Relaxed structures: Ta2Nb3N5

In Ta2Nb3N5, every N atom was replaced by C or P. Each began in the structure of Ta2Nb3N5, and the atoms and the lattice relaxed within its symmetry.

Ta2Nb3P5 (P-6m2), relaxed in PBEsol (VASP):
{"group": "P-6m2", "cell": {"a": 3.29, "c": 16.581}, "sites": [["Nb", "1e", "2/3", "1/3", 0], ["Nb", "2i", "2/3", "1/3", 0.4], ["P", "1d", "1/3", "2/3", 0.5], ["P", "2h", "1/3", "2/3", 0.0999], ["P", "2h", "1/3", "2/3", 0.3001], ["Ta", "2i", "2/3", "1/3", 0.2]]}

Ta2Nb3C5 (P-6m2), held on the lattice of Ta2Nb3N5, relaxed in PBEsol (VASP):
{"group": "P-6m2", "cell": {"a": 2.931, "c": 14.318}, "sites": [["C", "1d", "1/3", "2/3", 0.5], ["C", "2h", "1/3", "2/3", 0.1002], ["C", "2h", "1/3", "2/3", 0.2999], ["Nb", "1e", "2/3", "1/3", 0], ["Nb", "2i", "2/3", "1/3", 0.4001], ["Ta", "2i", "2/3", "1/3", 0.2]]}
